Crystal record: MnAl6Ge2 (P-62m)

MnAl6Ge2 was built from MnAl6Si2 (P-62m) by replacing Si by Ge.

How was it computed?
Structure relaxed by r2SCAN in our DFT code. Relaxed separately: the hybrid HSE06 (our DFT code) and PBEsol (our DFT code).

Computing times, on virtual CPUs of a shared AMD EPYC server
Method | k-points | One run
r2SCAN (our DFT code) | 5×5×9 | 34 s on 1 CPU
PBEsol (our DFT code) | 5×5×9 | 34 s on 1 CPU
r2SCAN+rVV10 (our DFT code) | 5×5×9 | 20 s on 1 CPU
OFR2 (VASP) | 5×5×9 | not given
HSE06 (our DFT code) | 5×5×9 | 55 s on 4 CPUs
PBEsol+DMFT (w2dynamics) | 12×6×6 | not given
One run is the wall time to compute the 9-atom cell from scratch, at fixed geometry with those k-points, plus any analysis of its bands, orbitals and charges, which differs between methods. DMFT's k-points and times are for primitive cells, which can have fewer atoms, and one run covers its bands and all the iterations of its loop.

The properties listed below are for a state with no moment on Mn. The formation energy's elemental references include antiferromagnetic fcc Mn. HSE06 tends to make a metal's bands too wide and its moments too large, so a GGA is often nearer to measurement. The density of states is a broadened average over interpolated bands, and can be 20% or more from the value at the Fermi level itself.

Where are the atoms?
data_MnAl6Ge2
_symmetry_space_group_name_H-M 'P-62m'
_symmetry_Int_Tables_number 189
_cell_length_a 6.865
_cell_length_b 6.865
_cell_length_c 3.476
_cell_angle_alpha 90
_cell_angle_beta 90
_cell_angle_gamma 120
loop_
_atom_site_label
_atom_site_fract_x
_atom_site_fract_y
_atom_site_fract_z
Al1 0 0.3648 0
Al2 0 0.7462 0.5
Ge1 0.3333 0.6667 0.5
Mn1 0 0 0

What is known of its stability?
At 0 K, PBEsol finds no imaginary vibration at the zone centre, though the machine-learned potential MACE-MPA-0 finds it unstable, with imaginary vibration in a supercell of 72 atoms (down to 52i cm⁻¹). In r2SCAN it is unstable against its elements.

What does the calculation predict?
Property | r2SCAN | HSE06 | PBEsol
Formation energy (eV/atom) | 0.021 | 0.129 | −0.085
Volume per atom (Å³) | 15.76 | 15.75 | 15.74
Bulk modulus (GPa) | 95 | 100 | 94
Density of states at E_F (states/eV per atom) | 0.29 | 0.20 | 0.39
Shear modulus (GPa) | 52 | 59 | 51

It has no band gap in r2SCAN. It has none in HSE06 either. The machine-learned potential MACE-MPA-0 disagrees on the shear modulus, giving 21 GPa. Dynamical mean-field theory (PBEsol+DMFT in w2dynamics; U = 6 eV and J = 0.76 eV on Mn d) describes the paramagnet at 600 K. Such results depend on U and J. The paramagnet is a Fermi liquid. It has a mass enhancement of 1.5 and no large unscreened d moment.